Relaxed structures: Cs2TaBrI5

In Cs2TaBrI5, one Br atom in 4 was replaced by S, Se or Te. All runs used one cell of 36 atoms, in which the atoms and the lattice relaxed.

Cs2TaBrI5 (I4mm), relaxed in r2SCAN (VASP):
{"group": "I4mm", "cell": {"a": 8.245, "c": 11.372}, "sites": [["Br", "2a", 0, 0, 0.9766], ["Cs", "4b", 0, 0.5, 0.4999], ["I", "2a", 0, 0, 0.5072], ["I", "8c", 0.2405, 0.2405, 0.7503], ["Ta", "2a", 0, 0, 0.7525]]}

Cs2TaBrI5 (I4mm), relaxed in PBEsol (GPAW):
{"group": "I4mm", "cell": {"a": 8.025, "c": 11.162}, "sites": [["Br", "2a", 0, 0, 0.9802], ["Cs", "4b", 0, 0.5, 0], ["I", "2a", 0, 0, 0.5039], ["I", "8c", 0.2449, 0.2449, 0.7502], ["Ta", "2a", 0, 0, 0.7523]]}

S substituting for Br in Cs2TaBrI5 (I4mm), 1 in 4, relaxed in r2SCAN (VASP):
{"group": "I4mm", "cell": {"a": 11.614, "c": 22.939}, "sites": [["Br", "2a", 0, 0, 0.0139], ["Br", "4b", 0, 0.5, 0.2633], ["Cs", "8c", 0.2444, 0.2444, 0.7502], ["Cs", "8c", 0.2479, 0.2479, 0.5006], ["I", "2a", 0, 0, 0.2464], ["I", "2a", 0, 0, 0.7437], ["I", "4b", 0, 0.5, 0.4959], ["I", "8d", 0, 0.2411, 0.6236], ["I", "8d", 0, 0.2413, 0.1258], ["I", "8d", 0, 0.2589, 0.375], ["I", "8d", 0, 0.2591, 0.8761], ["S", "2a", 0, 0, 0.5144], ["Ta", "2a", 0, 0, 0.1252], ["Ta", "2a", 0, 0, 0.6095], ["Ta", "4b", 0, 0.5, 0.3742]]}

S substituting for Br in Cs2TaBrI5 (I4mm), 1 in 4, relaxed in PBEsol (GPAW):
{"group": "I4mm", "cell": {"a": 11.307, "c": 22.494}, "sites": [["Br", "2a", 0, 0, 0.0121], ["Br", "4b", 0, 0.5, 0.2614], ["Cs", "8c", 0.2452, 0.2452, 0.7501], ["Cs", "8c", 0.2477, 0.2477, 0.5008], ["I", "2a", 0, 0, 0.2482], ["I", "2a", 0, 0, 0.744], ["I", "4b", 0, 0.5, 0.4976], ["I", "8d", 0, 0.2455, 0.624], ["I", "8d", 0, 0.2457, 0.1258], ["I", "8d", 0, 0.2544, 0.3752], ["I", "8d", 0, 0.2546, 0.876], ["S", "2a", 0, 0, 0.512], ["Ta", "2a", 0, 0, 0.1253], ["Ta", "2a", 0, 0, 0.6094], ["Ta", "4b", 0, 0.5, 0.3743]]}

Se substituting for Br in Cs2TaBrI5 (I4mm), 1 in 4, relaxed in r2SCAN (VASP):
{"group": "I4mm", "cell": {"a": 11.617, "c": 22.955}, "sites": [["Br", "2a", 0, 0, 0.0143], ["Br", "4b", 0, 0.5, 0.2633], ["Cs", "8c", 0.2448, 0.2448, 0.7503], ["Cs", "8c", 0.2486, 0.2486, 0.5008], ["I", "2a", 0, 0, 0.2465], ["I", "2a", 0, 0, 0.7434], ["I", "4b", 0, 0.5, 0.4958], ["I", "8d", 0, 0.2411, 0.6243], ["I", "8d", 0, 0.2412, 0.126], ["I", "8d", 0, 0.2591, 0.3749], ["I", "8d", 0, 0.2591, 0.8761], ["Se", "2a", 0, 0, 0.5092], ["Ta", "2a", 0, 0, 0.1255], ["Ta", "2a", 0, 0, 0.6102], ["Ta", "4b", 0, 0.5, 0.3741]]}

Se substituting for Br in Cs2TaBrI5 (I4mm), 1 in 4, relaxed in PBEsol (GPAW):
{"group": "I4mm", "cell": {"a": 11.313, "c": 22.482}, "sites": [["Br", "2a", 0, 0, 0.0123], ["Br", "4b", 0, 0.5, 0.2613], ["Cs", "8c", 0.2453, 0.2453, 0.7502], ["Cs", "8c", 0.2485, 0.2485, 0.5011], ["I", "2a", 0, 0, 0.2486], ["I", "2a", 0, 0, 0.7437], ["I", "4b", 0, 0.5, 0.4977], ["I", "8d", 0, 0.2454, 0.6244], ["I", "8d", 0, 0.2456, 0.1261], ["I", "8d", 0, 0.2546, 0.876], ["I", "8d", 0, 0.2547, 0.3753], ["Se", "2a", 0, 0, 0.5063], ["Ta", "2a", 0, 0, 0.1257], ["Ta", "2a", 0, 0, 0.6098], ["Ta", "4b", 0, 0.5, 0.3743]]}

Te substituting for Br in Cs2TaBrI5 (I4mm), 1 in 4, relaxed in r2SCAN (VASP):
{"group": "I4mm", "cell": {"a": 11.638, "c": 22.996}, "sites": [["Br", "2a", 0, 0, 0.0149], ["Br", "4b", 0, 0.5, 0.263], ["Cs", "8c", 0.2448, 0.2448, 0.7506], ["Cs", "8c", 0.2489, 0.2489, 0.0013], ["I", "2a", 0, 0, 0.2469], ["I", "2a", 0, 0, 0.7439], ["I", "4b", 0, 0.5, 0.4954], ["I", "8d", 0, 0.2408, 0.6257], ["I", "8d", 0, 0.2408, 0.1265], ["I", "8d", 0, 0.2595, 0.8759], ["I", "8d", 0, 0.26, 0.3741], ["Ta", "2a", 0, 0, 0.1262], ["Ta", "2a", 0, 0, 0.6121], ["Ta", "4b", 0, 0.5, 0.3736], ["Te", "2a", 0, 0, 0.5014]]}

Te substituting for Br in Cs2TaBrI5 (I4mm), 1 in 4, relaxed in PBEsol (GPAW):
{"group": "I4mm", "cell": {"a": 11.333, "c": 22.496}, "sites": [["Br", "2a", 0, 0, 0.0129], ["Br", "4b", 0, 0.5, 0.2611], ["Cs", "8c", 0.2453, 0.2453, 0.7503], ["Cs", "8c", 0.2491, 0.2491, 0.0017], ["I", "2a", 0, 0, 0.249], ["I", "2a", 0, 0, 0.7441], ["I", "4b", 0, 0.5, 0.4975], ["I", "8d", 0, 0.2452, 0.6254], ["I", "8d", 0, 0.2452, 0.1266], ["I", "8d", 0, 0.2549, 0.876], ["I", "8d", 0, 0.2555, 0.3746], ["Ta", "2a", 0, 0, 0.1264], ["Ta", "2a", 0, 0, 0.6114], ["Ta", "4b", 0, 0.5, 0.374], ["Te", "2a", 0, 0, 0.4981]]}
